Crystal record: Sr2Rh3Sb4 (Fmmm)

The starting structure is a calculated one from the Alexandria database (agm003342641).

Structure relaxed by r2SCAN in our DFT code. Also run on that structure: the hybrid HSE06 (our DFT code). Relaxed separately: PBEsol (our DFT code) and the machine-learned potential MACE-MPA-0.

Computing times, on virtual CPUs of a shared AMD EPYC server
Method | k-points | One run
r2SCAN (our DFT code) | 7×7×7 | 2.2 min on 1 CPU
r2SCAN (VASP) | 7×7×7 | not given
PBEsol (our DFT code) | 7×7×7 | 66 s on 1 CPU
r2SCAN+SOC (our DFT code) | 7×7×7 | 89 s on 4 CPUs
HSE06 (our DFT code) | 7×7×7 | 2.1 min on 12 CPUs
HSEsol (our DFT code) | 7×7×7 | 70 s on 12 CPUs
MACE-MPA-0 | n/a | under 1 s on 1 CPU
One run is the wall time to compute the 9-atom cell from scratch, at fixed geometry with those k-points, plus any analysis of its bands, orbitals and charges, which differs between methods.

HSE06 tends to make a metal's bands too wide and its moments too large, so a GGA is often nearer to measurement. The density of states is a broadened average over interpolated bands, and can be 20% or more from the value at the Fermi level itself.

The crystal is orthorhombic (Fmmm). Its primitive cell in extended XYZ format, in Å:
9
Lattice="0 5.3227 6.7477 3.0022 0 6.7477 3.0022 5.3227 0" pbc="T T T"
Sr 3.002 5.323 4.972
Sr 3.002 5.323 8.524
Rh 0 0 0
Rh 1.501 2.661 0
Rh 1.501 2.661 6.748
Sb 3.002 1.734 8.716
Sb 3.002 8.912 4.779
Sb 3.002 8.912 8.716
Sb 3.002 1.734 4.779

Property | r2SCAN | HSE06 | PBEsol | MACE-MPA-0
Formation energy (eV/atom) | −0.690 | n/a | −0.635 | −0.638
Volume per atom (Å³) | 23.96 | n/a | 22.81 | 24.86
Bulk modulus (GPa) | n/a | n/a | 60 | 44
Density of states at E_F (states/eV per atom) | 0.58 | 0.50 | 0.52 | n/a
Shear modulus (GPa) | n/a | n/a | 37 | 22
Debye temperature from elasticity (K) | n/a | n/a | 254 | 197
Highest phonon at Γ (cm⁻¹) | n/a | n/a | 229 | 191

It has no band gap in r2SCAN. It has none in HSE06 or HSEsol either.

At 0 K, PBEsol finds no imaginary vibration at the zone centre.